Crystal record: Mg2CdSnO4 (P4mm)

The starting structure is that of SnO (P4/nmm), with 1/2 of the Sn replaced by Mg and 1/4 of the Sn replaced by Cd in one ordered arrangement.

How was it computed?
Structure relaxed by PBE in the program VASP. Relaxed separately: the machine-learned potential MACE-MPA-0.

Computing times, on virtual CPUs of a shared server
Method | k-points | One run
PBE (VASP) | 10×10×6 | 1.9 min on 4 CPUs
MACE-MPA-0 | n/a | under 1 s on 1 CPU
One run is the wall time to compute the 8-atom cell from scratch, at fixed geometry with those k-points, plus any analysis of its bands, orbitals and charges, which differs between methods.

A machine-learned potential finds that this structure, once disturbed, distorts and gains at least 213 meV per atom.

Where are the atoms?
The crystal is tetragonal, P4mm (No. 99), with a = 3.961 Å, c = 7.779 Å. Its sites are O 2c (0, 1/2, 0.937), 2c (0, 1/2, 0.547); Mg 1a (0, 0, 0.633), 1b (1/2, 1/2, 0.915); Cd 1a (0, 0, 0.071); Sn 1b (1/2, 1/2, 0.413). Mg has 4 O at 1.99 to 2.09 Å; Cd has 4 O at 2.24 Å; Sn has 4 O at 2.24 Å.

What does the calculation predict?
Property | PBE | MACE-MPA-0
Band gap (eV) | 0.13 | n/a
Formation energy (eV/atom) | −1.617 | −1.762
Volume per atom (Å³) | 15.25 | 14.74

Local-orbital PBE+D3 in the program CP2K has no result, as it failed a test of convergence.

What is known of its stability?
At 0 K, MACE-MPA-0 finds it unstable, with imaginary vibration at the zone centre (down to 125i cm⁻¹).